YAl2In2N5 (R3m)

YAl2In2N5 was built from YSc2In2N5 (R3m; itself made from ScN by substitution) by replacing Sc by Al.

How was it computed?
Structure relaxed by LDA in the program VASP. Relaxed separately: the machine-learned potential PET-OMat-S.

Computing times, on virtual CPUs of a shared server
Method | k-points | One run
LDA (VASP) | 9×9×9 | 3.6 min on 2 CPUs
PET-OMat-S | n/a | under 1 s on 1 CPU
One run is the wall time to compute the 10-atom cell from scratch, at fixed geometry with those k-points, plus any analysis of its bands, orbitals and charges, which differs between methods.

In LDA, the valence edge lies off the points of symmetry and was only roughly located, which at times puts the hole mass 10% or more off.

Where are the atoms?
The crystal is trigonal, R3m (No. 160, hexagonal axes), with a = 3.147 Å, c = 38.413 Å. Its sites are N 3a (0, 0, 0.2971), 3a (0, 0, 0.8916), 3a (0, 0, 0.5003), 3a (0, 0, 0.1087), 3a (0, 0, 0.7012); Al 3a (0, 0, 0.1970), 3a (0, 0, 0.8043); Y 3a (0, 0, 0.4048); In 3a (0, 0, 0.9996), 3a (0, 0, 0.5953). Y has 6 N at 2.30 to 2.31 Å; Al has 6 N at 2.11 to 2.15 Å; In has 6 N at 2.26 to 2.31 Å.

What does the calculation predict?
Property | LDA | PET-OMat-S
Band gap (eV) | 1.20 | n/a
Formation energy (eV/atom) | −0.903 | −0.578
Volume per atom (Å³) | 10.98 | 11.52
Bulk modulus (GPa) | n/a | 179
Harmonic-mean electron mass (m_e) | 0.415 | n/a
Harmonic-mean hole mass (m_e) | 0.74 | n/a

In LDA the gap is indirect; the valence edge is mainly N p; the conduction edge is mainly Y d.

What is known of its stability?
At 0 K, PET-OMat-S finds no imaginary vibration in a supercell of 40 atoms.